Crystal record: KHTe (P1)

The starting structure is a calculated one from the Alexandria database (agm003201924).

Method
The geometry is from PBEsol (our DFT code, 420 eV cutoff).

Computing times, on virtual CPUs of a shared AMD EPYC server
Method | k-points | One run
PBEsol (our DFT code) | 6×6×4 | 43 s on 1 CPU
r2SCAN (GPAW) | 6×6×4 | not given
TASK (VASP) | 6×6×4 | not given
HISS (our DFT code) | 2×2×2 | 32 s on 1 CPU
HSE06 (VASP) | 2×2×2 | not given
One run is the wall time to compute the 6-atom cell from scratch, at fixed geometry with those k-points, plus any analysis of its bands, orbitals and charges, which differs between methods. Semilocal runs correct the energies, forces and stresses of HISS (our DFT code) and HSE06 (VASP) for a coarse k-mesh, and a single run's time leaves them out.

A review of the runs doubts the bulk modulus and shear modulus from PBEsol (our DFT code), as the k-mesh, or the interpolation on it, may be too coarse.

Structure
Triclinic, P1 (No. 1), with a = 5.547 Å, b = 5.560 Å, c = 6.269 Å, α = 88.6°, β = 89.9°, γ = 61.6°
H (0.222, 0.374, 0.006), (0.356, 0.239, 0.987)
K (0.992, 0.010, 0.998), (0.315, 0.342, 0.499)
Te (0.644, 0.693, 0.773), (0.663, 0.651, 0.220)

Properties
Property | PBEsol
Formation energy (eV/atom) | −0.536
Bulk modulus (GPa) | 15
Shear modulus (GPa) | 5

Stability
At 0 K, PBEsol finds no imaginary vibration at the zone centre. The hybrid HISS in our DFT code and the hybrid HSE06 in the program VASP relax the crystal into a higher symmetry, or very nearly so.